Crystal record: Ge3Si4C7 (R3m)

Ge3Si4C7 was modelled from Ti3Si4C7 (R3m; itself made from SiC by substitution) by replacing Ti by Ge.

Structure relaxed by r2SCAN in a DFT program. Relaxed separately: the hybrid HSE06 and PBEsol.

Computing times, on virtual CPUs of a shared AMD EPYC server
Method | k-points | One run
r2SCAN | 8×8×8 | 2 min on 1 CPU
PBEsol | 8×8×8 | 40 s on 1 CPU
r2SCAN+rVV10+SOC | 8×8×8 | 1.7 min on 2 CPUs
HSE06 | 5×5×5 | 2.1 min on 2 CPUs
HSE12s+SOC | 5×5×5 | 5.5 min on 16 CPUs
One run is the wall time to compute the 14-atom cell from scratch, at fixed geometry with those k-points, plus any analysis of its bands, orbitals and charges, which differs between methods. Semilocal runs correct the energies, forces and stresses of HSE06 and HSE12s+SOC for a coarse k-mesh, and a single run's time leaves them out.

The formation energy's elemental references include diamond-cubic C. The HSE06 k-mesh is coarse, which can put its gap about 0.05 eV off.

The crystal is trigonal (R3m). Its primitive cell in extended XYZ format, in Å:
14
Lattice="-3.143 0 0 -1.5715 0 -2.7219 1.5715 -17.9987 0.9073" pbc="T T T"
C 0 -8.373 0
C 0 -13.384 0
C -1.572 -3.196 -0.907
C -1.572 -10.877 -0.907
C -3.143 -0.722 -1.815
C -3.143 -5.887 -1.815
C -3.143 -16.058 -1.815
Si 0 -10.264 0
Si -1.572 -12.775 -0.907
Si -3.143 -2.598 -1.815
Si -3.143 -7.761 -1.815
Ge 0 -15.375 0
Ge -1.572 -5.191 -0.907
Ge 0 -0.031 0

At 0 K, r2SCAN finds no imaginary vibration at the zone centre.

Property | Method and value
Band gap (eV) | r2SCAN gives 2.15, HSE06 gives 2.66, PBEsol gives 1.72
Formation energy (eV/atom) | r2SCAN gives −0.052, HSE06 gives −0.006, PBEsol gives 0.016
Volume per atom (Å³) | r2SCAN gives 11.00, HSE06 gives 10.95, PBEsol gives 10.99
Mean static permittivity | r2SCAN gives 10.2, PBEsol gives 10.8
Bulk modulus (GPa) | HSE06 gives 217, PBEsol gives 206

In r2SCAN the gap is indirect; the valence edge is mainly C p.